Relaxed structures: NiAgCu2

In NiAgCu2, every Cu atom was replaced by Co, Ru or Ir. Each began in the structure of NiAgCu2, and the atoms and the lattice relaxed within its symmetry.

NiAgCu2 (P4mm), relaxed in PBE (VASP):
{"group": "P4mm", "cell": {"a": 2.734, "c": 7.03}, "sites": [["Ag", "1a", 0, 0, 0.9956], ["Cu", "1a", 0, 0, 0.5052], ["Cu", "1b", 0.5, 0.5, 0.275], ["Ni", "1b", 0.5, 0.5, 0.7242]]}

NiAgCu2 (P4mm), relaxed in PBEsol (GPAW):
{"group": "P4mm", "cell": {"a": 2.677, "c": 6.965}, "sites": [["Ag", "1a", 0, 0, 0.996], ["Cu", "1a", 0, 0, 0.5048], ["Cu", "1b", 0.5, 0.5, 0.2731], ["Ni", "1b", 0.5, 0.5, 0.7261]]}

NiAgCu2 (P4mm), relaxed in r2SCAN (VASP):
{"group": "P4mm", "cell": {"a": 2.724, "c": 6.817}, "sites": [["Ag", "1a", 0, 0, 0.9959], ["Cu", "1a", 0, 0, 0.505], ["Cu", "1b", 0.5, 0.5, 0.2771], ["Ni", "1b", 0.5, 0.5, 0.7221]]}

NiAgIr2 (P4mm), relaxed in PBEsol (GPAW):
{"group": "P4mm", "cell": {"a": 2.711, "c": 7.517}, "sites": [["Ag", "1a", 0, 0, 0.9857], ["Ir", "1a", 0, 0, 0.5106], ["Ir", "1b", 0.5, 0.5, 0.2686], ["Ni", "1b", 0.5, 0.5, 0.735]]}

NiAgIr2 (P4mm), relaxed in r2SCAN (VASP):
{"group": "P4mm", "cell": {"a": 2.732, "c": 7.546}, "sites": [["Ag", "1a", 0, 0, 0.9842], ["Ir", "1a", 0, 0, 0.5123], ["Ir", "1b", 0.5, 0.5, 0.2702], ["Ni", "1b", 0.5, 0.5, 0.7333]]}

NiAgRu2 (P4mm), held on the lattice of NiAgCu2, relaxed in PBE (VASP):
{"group": "P4mm", "cell": {"a": 2.734, "c": 7.03}, "sites": [["Ag", "1a", 0, 0, 0.9851], ["Ni", "1b", 0.5, 0.5, 0.7393], ["Ru", "1a", 0, 0, 0.506], ["Ru", "1b", 0.5, 0.5, 0.2696]]}
